Relaxed structures: Cr2Al

Films of Cr2Al with (10-10) faces were cut to different thicknesses. Each has the bulk's composition, and bare surfaces. Indices refer to the conventional cell of the ordered crystal (P-3m1). On the cubic axes of the simpler crystal in which Al and Cr aren't told apart, (10-10) is of the type {211}. The in-plane lattice was held at the bulk's, and all atoms relaxed.

Cr2Al (P-3m1), relaxed in r2SCAN:
{"group": "P-3m1", "cell": {"a": 4.073, "c": 2.538}, "sites": [["Al", "1a", 0, 0, 0], ["Cr", "2d", "1/3", "2/3", 0.3872]]}

Cr2Al (P-3m1), relaxed in PBEsol:
{"group": "P-3m1", "cell": {"a": 4.059, "c": 2.525}, "sites": [["Al", "1a", 0, 0, 0], ["Cr", "2d", "1/3", "2/3", 0.3859]]}

The (10-10) surface of Cr2Al (P-3m1), 3.5 Å film, relaxed in r2SCAN (doubtful):
3
Lattice="4.073 0 0 0 2.5385 0 0 0 15.3437" pbc="T T F"
Cr 0 1.269 6.746
Al 2.037 0 7.672
Cr 0 1.269 8.598

The (10-10) surface of Cr2Al (P-3m1), 3.5 Å film, relaxed in PBEsol:
3
Lattice="4.0592 0 0 0 2.5248 0 0 0 15.3437" pbc="T T F"
Cr 0 1.262 6.741
Al 2.03 0 7.672
Cr 0 1.262 8.602

The (10-10) surface of Cr2Al (P-3m1), 7.0 Å film, relaxed in r2SCAN (doubtful):
6
Lattice="4.073 0 0 0 2.5385 0 0 0 18.8592" pbc="T T F"
Cr 0 1.148 6.781
Al 2.037 2.489 7.571
Cr 0 1.627 8.845
Cr 2.037 0.911 10.014
Al 0 0.049 11.288
Cr 2.037 1.391 12.078

The (10-10) surface of Cr2Al (P-3m1), 7.0 Å film, relaxed in PBEsol:
6
Lattice="4.0592 0 0 0 2.5248 0 0 0 18.8592" pbc="T T F"
Cr 0 1.154 6.793
Al 2.03 2.487 7.58
Cr 0 1.627 8.842
Cr 2.03 0.898 10.017
Al 0 0.038 11.279
Cr 2.03 1.371 12.066

The (10-10) surface of Cr2Al (P-3m1), 10.5 Å film, spin-polarized, relaxed in r2SCAN (doubtful):
9
Lattice="4.073 0 0 0 2.5385 0 0 0 22.3746" pbc="T T F"
Cr 0 1.148 6.466
Al 2.037 2.529 7.598
Cr 0 1.576 8.839
Cr 2.037 0.96 9.984
Al 0 0 11.187
Cr 2.037 1.579 12.391
Cr 0 0.963 13.536
Al 2.037 0.01 14.777
Cr 0 1.391 15.909

The (10-10) surface of Cr2Al (P-3m1), 10.5 Å film, spin-polarized, relaxed in PBEsol:
9
Lattice="4.0592 0 0 0 2.5248 0 0 0 22.3746" pbc="T T F"
Cr 0 1.14 6.689
Al 2.03 2.51 7.628
Cr 0 1.588 8.835
Cr 2.03 0.969 10.034
Al 0 0 11.187
Cr 2.03 1.556 12.34
Cr 0 0.937 13.54
Al 2.03 0.015 14.746
Cr 0 1.385 15.685

The (10-10) surface of Cr2Al (P-3m1), 14.1 Å film, relaxed in r2SCAN (doubtful):
12
Lattice="4.073 0 0 0 2.5385 0 0 0 25.8901" pbc="T T F"
Cr 0 1.153 6.723
Al 2.037 2.528 7.59
Cr 0 1.604 8.815
Cr 2.037 0.975 10.023
Al 0 0.011 11.186
Cr 2.037 1.553 12.344
Cr 0 0.985 13.546
Al 2.037 2.528 14.704
Cr 0 1.563 15.867
Cr 2.037 0.935 17.075
Al 0 0.011 18.3
Cr 2.037 1.386 19.168

The (10-10) surface of Cr2Al (P-3m1), 14.1 Å film, relaxed in PBEsol:
12
Lattice="4.0592 0 0 0 2.5248 0 0 0 25.8901" pbc="T T F"
Cr 0 1.168 6.752
Al 2.03 0.005 7.613
Cr 0 1.621 8.833
Cr 2.03 0.973 10.037
Al 0 0.017 11.197
Cr 2.03 1.549 12.341
Cr 0 0.976 13.549
Al 2.03 2.508 14.693
Cr 0 1.552 15.853
Cr 2.03 0.904 17.057
Al 0 2.52 18.277
Cr 2.03 1.357 19.138
